Trigonal TaCr2C2 from first principles

TaCr2C2 was derived from TaV2C2 (R-3m) by replacing V by Cr.

How was it computed?
r2SCAN: meta-GGA DFT (VASP), gave the structure
PBEsol: plane-wave DFT (VASP), relaxed for itself
RPA@r2SCAN: random-phase approximation (VASP), at the r2SCAN geometry

Computing times, on virtual CPUs of a shared AMD EPYC server
Method | k-points | One run
r2SCAN (VASP) | 15×15×15 | not given
r2SCAN (GPAW) | 15×15×15 | 16 min on 8 CPUs
PBEsol (VASP) | 15×15×15 | not given
r2SCAN+rVV10 (VASP) | 15×15×15 | not given
RPA@r2SCAN (VASP) | n/a | not given
PBEsol+DMFT (w2dynamics) | 16×16×16 | not given
One run is the wall time to compute the 5-atom cell from scratch, at fixed geometry with those k-points, plus any analysis of its bands, orbitals and charges, which differs between methods. The RPA's time for a cell covers about twenty starts of its program, on the primitive cell and several k-meshes, which count as one run. DMFT's k-points and times are for primitive cells, which can have fewer atoms, and one run covers its bands and all the iterations of its loop.

A machine-learned potential finds that this structure, once disturbed, distorts and gains at least 32 meV per atom. The properties listed below are for a state with no moment on Cr. The formation energy's elemental references include diamond-cubic C. The RPA's numerical error is about 5 meV per atom in a crystal with a clear gap and 15 in one without, or at times three times that, so it doesn't resolve smaller differences. Its formation energies count from magnetic elements whose own energies can be 0.1 to 0.2 eV per atom off. The density of states is a broadened average over interpolated bands, and can be 20% or more from the value at the Fermi level itself.

Where are the atoms?
{"space_group": "R-3m (No. 166, hexagonal axes)", "abc_angstrom": [2.976, 2.976, 20.544], "angles": [90, 90, 120], "sites": [["C", "6c", 0, 0, 0.4013], ["Cr", "6c", 0, 0, 0.2186], ["Ta", "3a", 0, 0, 0]]}

What is known of its stability?
At 0 K, the machine-learned potential MACE-MPA-0 finds no imaginary vibration in a supercell of 20 atoms.

What does the calculation predict?
Property | Method and value
Formation energy (eV/atom) | r2SCAN gives −0.088, PBEsol gives −0.222, RPA@r2SCAN gives −0.254
Volume per atom (Å³) | r2SCAN gives 10.50, PBEsol gives 10.30
Density of states at E_F (states/eV per atom) | r2SCAN gives 0.93, PBEsol gives 0.92

It has no band gap in r2SCAN, and the states at the Fermi level are mainly Cr d. Dynamical mean-field theory (PBEsol+DMFT in w2dynamics; U = 4.5 eV and J = 0.7 eV on Cr d) describes the paramagnet at 600 K. Such results depend on U and J. The paramagnet is a Fermi liquid. It has a mass enhancement of 1.7 and no large unscreened d moment.